Relaxed structures: RuAgO4

One point defect at a time was put into RuAgO4: O vacancy (site 2 of 2); Ru vacancy; He interstitial. The perfect cell has 24 atoms. Its lattice was held, and the atoms relaxed.

RuAgO4 (C2/c), relaxed in PBEsol:
{"group": "C2/c", "cell": {"a": 7.173, "b": 11.673, "c": 5.073, "beta": 134.99}, "sites": [["Ag", "4e", 0, 0.1256, 0.75], ["O", "8f", 0.1568, 0.2951, 0.162], ["O", "8f", 0.2451, 0.4553, 0.6526], ["Ru", "4e", 0, 0.3754, 0.25]]}

A neutral O vacancy (site 2 of 2) in RuAgO4 (C2/c), 24-atom cell, relaxed in PBEsol:
23
Lattice="-2.5366 -2.5365 -5.8365 -2.5366 -2.5365 5.8365 -5.0725 5.0722 0" pbc="T T T"
O -4.278 -1.096 -4.185
O -5.928 1.505 -3.369
Ag -2.455 -0.315 -2.77
Ag -7.81 0.342 -2.751
O -4.298 -3.222 -2.302
O -6.301 -1.366 -2.319
O -3.543 1.766 -1.863
O -5.579 3.8 -1.788
O -3.538 -1.295 -0.905
O -6.953 1.557 -0.787
Ag -5.444 -0.125 -0.495
Ag -9.705 -0.155 -0.226
Ru -2.595 1.904 -0.084
O -7.807 -1.411 -0.006
Ru -2.776 -2.38 0.254
O -3.948 1.052 0.77
O -3.917 -3.57 0.957
O -1.543 -1.358 1.027
O -3.919 -1.22 1.856
O -6.391 1.117 1.901
Ru -2.85 0.118 2.396
Ru -7.292 0.113 2.995
O -3.972 -1.64 4.924

A neutral Ru vacancy in RuAgO4 (C2/c), 24-atom cell, relaxed in PBEsol:
23
Lattice="-2.5366 -2.5365 -5.8365 -2.5366 -2.5365 5.8365 -5.0725 5.0722 0" pbc="T T T"
O -3.074 -1.413 -4.226
O -6.202 1.813 -3.59
Ru -5.073 2.536 -2.509
O -6.329 -0.961 -1.867
O -8.889 0.96 -1.867
O -4.116 1.188 -1.822
O -6.029 3.884 -1.822
O -3.315 -1.164 -0.968
O -6.32 1.607 -0.928
Ag -4.712 -4.251 -0.12
Ag -5.434 -0.823 -0.12
Ru -2.942 2.175 -0.147
Ru -7.203 2.897 -0.147
O -3.209 -3.106 0.852
O -6.937 -1.967 0.852
O -4.034 1.474 1.014
O -6.112 3.598 1.014
O -4.535 -1.124 1.61
O -6.48 0.723 2.246
Ag -5.073 2.536 2.774
Ag -5.073 -2.537 2.908
O -4.295 -1.373 4.869
O -6.362 0.929 4.909

A neutral He interstitial in RuAgO4 (C2/c), 24-atom cell, relaxed in PBEsol:
25
Lattice="-2.5366 -2.5365 -5.8365 -2.5366 -2.5365 5.8365 -5.0725 5.0722 0" pbc="T T T"
Ag -2.537 -2.536 -5.834
O -3.829 -1.683 -3.898
O -6.316 1.683 -3.898
Ru -5.053 -2.428 -2.897
Ru -5.093 2.427 -2.897
O -5.868 -1.191 -1.98
O -4.277 1.19 -1.98
O -4.182 -3.58 -1.911
O -5.964 3.579 -1.911
O -3.317 -1.208 -0.939
O -6.829 1.207 -0.939
Ru -2.537 -2.536 -0.111
Ag -5.073 0 0.044
O -3.795 -3.286 0.85
O -6.35 3.286 0.85
O -6.378 -1.717 0.914
O -3.768 1.716 0.914
O -3.76 -0.732 2.048
O -6.385 0.731 2.048
He -2.537 -2.536 2.636
Ag -5.058 -2.53 2.881
Ag -5.087 2.53 2.881
O -4.237 -1.209 4.866
O -5.908 1.208 4.866
Ru -5.073 0 5.816
